Crystal record: ZrPd2Si2 (Cmc21)

The starting structure is a calculated one from the Alexandria database (agm005909569).

The geometry is from r2SCAN (our DFT code, 500 eV cutoff) under symmetry constraints. Values from PBEsol (our DFT code) and the machine-learned potential PET-OMAD-S follow a separate relaxation.

Computing times, on virtual CPUs of a shared AMD EPYC server
Method | k-points | One run
r2SCAN (our DFT code) | 9×9×5 | 2.1 min on 1 CPU
r2SCAN (VASP) | 9×9×5 | not given
PBEsol (our DFT code) | 9×9×5 | 73 s on 1 CPU
r2SCAN+D3(BJ)-ATM+SOC (our DFT code) | 9×9×5 | 2.2 min on 2 CPUs
HSE06 (our DFT code) | 9×9×5 | 77 s on 8 CPUs
HSE12s (our DFT code) | 9×9×5 | 89 s on 8 CPUs
PET-OMAD-S | n/a | under 1 s on 1 CPU
One run is the wall time to compute the 10-atom cell from scratch, at fixed geometry with those k-points, plus any analysis of its bands, orbitals and charges, which differs between methods.

The density of states is a broadened average over interpolated bands, and can be 20% or more from the value at the Fermi level itself.

Property | r2SCAN | PBEsol | PET-OMAD-S
Formation energy (eV/atom) | −0.814 | −0.869 | −0.869
Volume per atom (Å³) | 15.83 | 15.56 | 15.56
Bulk modulus (GPa) | n/a | 176 | 164
Density of states at E_F (states/eV per atom) | 0.37 | 0.38 | n/a
Shear modulus (GPa) | n/a | 70 | 58
Debye temperature from elasticity (K) | n/a | 402 | 368
Highest phonon at Γ (cm⁻¹) | n/a | 481 | 473

It has no band gap in r2SCAN, and the states at the Fermi level are mainly Zr d and Pd d. It has none in HSE06 or HSE12s either.

At 0 K, PBEsol finds no imaginary vibration at the zone centre.

{"space_group": "Cmc21 (No. 36)", "abc_angstrom": [3.837, 11.239, 7.34], "angles": [90, 90, 90], "sites": [["Si", "4a", 0, 0.2491, 0.3059], ["Si", "4a", 0, 0.4465, 0.1782], ["Zr", "4a", 0, 0.0899, 0.9998], ["Pd", "4a", 0, 0.1846, 0.615], ["Pd", "4a", 0, 0.6174, 0.3532]]}